Relaxed structures: SnGe3

One point defect at a time was put into SnGe3: Ge vacancy (next to 2 Ge and 2 Sn); Sn vacancy. The perfect cell has 32 atoms. Its lattice was held, and the atoms relaxed.

SnGe3 (Cmcm), relaxed in LDA (CP2K):
{"group": "Cmcm", "cell": {"a": 8.215, "b": 11.63, "c": 4.103}, "sites": [["Ge", "4c", 0, 0.178, 0.75], ["Ge", "8g", 0.2417, 0.0586, 0.75], ["Sn", "4c", 0, 0.3114, 0.25]]}

A neutral Ge vacancy (next to 2 Ge and 2 Sn) in SnGe3 (Cmcm), 32-atom cell, relaxed in r2SCAN (our DFT code):
{"group": "Imm2", "cell": {"a": 8.357, "b": 16.68, "c": 11.836}, "sites": [["Ge", "2a", 0, 0, 0.1799], ["Ge", "4c", 0.221, 0.5, 0.0705], ["Ge", "4c", 0.2397, 0, 0.0592], ["Ge", "4d", 0, 0.1231, 0.8227], ["Ge", "4d", 0, 0.2583, 0.178], ["Ge", "4d", 0, 0.3742, 0.8227], ["Ge", "8e", 0.2387, 0.3772, 0.9452], ["Ge", "8e", 0.2418, 0.2499, 0.0564], ["Ge", "8e", 0.2442, 0.123, 0.9385], ["Sn", "2a", 0, 0, 0.6844], ["Sn", "2b", 0, 0.5, 0.689], ["Sn", "4d", 0, 0.1281, 0.3146], ["Sn", "4d", 0, 0.2488, 0.6883], ["Sn", "4d", 0, 0.4004, 0.2983]]}

A neutral Ge vacancy (next to 2 Ge and 2 Sn) in SnGe3 (Cmcm), 32-atom cell, relaxed in PBEsol (our DFT code):
{"group": "Imm2", "cell": {"a": 8.34, "b": 16.671, "c": 11.823}, "sites": [["Ge", "2a", 0, 0, 0.1789], ["Ge", "4c", 0.2008, 0.5, 0.0803], ["Ge", "4c", 0.241, 0, 0.0576], ["Ge", "4d", 0, 0.121, 0.8208], ["Ge", "4d", 0, 0.2558, 0.1798], ["Ge", "4d", 0, 0.3738, 0.8236], ["Ge", "8e", 0.2369, 0.3788, 0.9488], ["Ge", "8e", 0.2409, 0.2491, 0.0555], ["Ge", "8e", 0.2468, 0.1229, 0.9357], ["Sn", "2a", 0, 0, 0.6767], ["Sn", "2b", 0, 0.5, 0.6892], ["Sn", "4d", 0, 0.1263, 0.3181], ["Sn", "4d", 0, 0.2483, 0.6881], ["Sn", "4d", 0, 0.4016, 0.2904]]}

A neutral Ge vacancy (next to 2 Ge and 2 Sn) in SnGe3 (Cmcm), 32-atom cell, relaxed in LDA (CP2K):
{"group": "Imm2", "cell": {"a": 8.215, "b": 16.413, "c": 11.63}, "sites": [["Ge", "2a", 0, 0, 0.1796], ["Ge", "4c", 0.2074, 0.5, 0.0779], ["Ge", "4c", 0.2408, 0, 0.0584], ["Ge", "4d", 0, 0.1217, 0.8209], ["Ge", "4d", 0, 0.2563, 0.179], ["Ge", "4d", 0, 0.374, 0.8228], ["Ge", "8e", 0.2375, 0.3782, 0.9474], ["Ge", "8e", 0.2419, 0.2493, 0.0559], ["Ge", "8e", 0.2459, 0.1228, 0.9364], ["Sn", "2a", 0, 0, 0.6796], ["Sn", "2b", 0, 0.5, 0.6891], ["Sn", "4d", 0, 0.1268, 0.3172], ["Sn", "4d", 0, 0.2486, 0.6882], ["Sn", "4d", 0, 0.4008, 0.2931]]}

A neutral Sn vacancy in SnGe3 (Cmcm), 32-atom cell, relaxed in r2SCAN (our DFT code):
{"group": "Imm2", "cell": {"a": 8.357, "b": 16.68, "c": 11.836}, "sites": [["Ge", "2a", 0, 0, 0.1909], ["Ge", "2b", 0, 0.5, 0.1789], ["Ge", "4c", 0.216, 0, 0.0538], ["Ge", "4c", 0.2429, 0.5, 0.0607], ["Ge", "4d", 0, 0.1312, 0.8182], ["Ge", "4d", 0, 0.2497, 0.1801], ["Ge", "4d", 0, 0.4042, 0.8108], ["Ge", "8e", 0.2322, 0.3774, 0.9399], ["Ge", "8e", 0.2363, 0.1263, 0.9416], ["Ge", "8e", 0.2387, 0.2508, 0.0586], ["Sn", "2a", 0, 0, 0.6907], ["Sn", "4d", 0, 0.1272, 0.3196], ["Sn", "4d", 0, 0.264, 0.6877], ["Sn", "4d", 0, 0.3756, 0.3142]]}

A neutral Sn vacancy in SnGe3 (Cmcm), 32-atom cell, relaxed in PBEsol (our DFT code):
{"group": "Imm2", "cell": {"a": 8.34, "b": 16.671, "c": 11.823}, "sites": [["Ge", "2a", 0, 0, 0.173], ["Ge", "2b", 0, 0.5, 0.1786], ["Ge", "4c", 0.2333, 0.5, 0.5759], ["Ge", "4c", 0.2416, 0.5, 0.0578], ["Ge", "4d", 0, 0.1276, 0.8266], ["Ge", "4d", 0, 0.2483, 0.1782], ["Ge", "4d", 0, 0.4083, 0.799], ["Ge", "8e", 0.2299, 0.3777, 0.9351], ["Ge", "8e", 0.2404, 0.2516, 0.0561], ["Ge", "8e", 0.2429, 0.1225, 0.948], ["Sn", "2a", 0, 0, 0.69], ["Sn", "4d", 0, 0.1221, 0.3142], ["Sn", "4d", 0, 0.2595, 0.6915], ["Sn", "4d", 0, 0.3739, 0.3135]]}

A neutral Sn vacancy in SnGe3 (Cmcm), 32-atom cell, relaxed in LDA (CP2K):
{"group": "Imm2", "cell": {"a": 8.215, "b": 16.413, "c": 11.63}, "sites": [["Ge", "2a", 0, 0, 0.1872], ["Ge", "2b", 0, 0.5, 0.1792], ["Ge", "4c", 0.2374, 0, 0.0643], ["Ge", "4c", 0.2419, 0.5, 0.0589], ["Ge", "4d", 0, 0.1286, 0.8224], ["Ge", "4d", 0, 0.2492, 0.1799], ["Ge", "4d", 0, 0.4054, 0.8026], ["Ge", "8e", 0.2305, 0.3776, 0.9367], ["Ge", "8e", 0.2394, 0.2517, 0.0579], ["Ge", "8e", 0.2402, 0.125, 0.9448], ["Sn", "2a", 0, 0, 0.6894], ["Sn", "4d", 0, 0.1259, 0.3182], ["Sn", "4d", 0, 0.2605, 0.689], ["Sn", "4d", 0, 0.375, 0.3137]]}
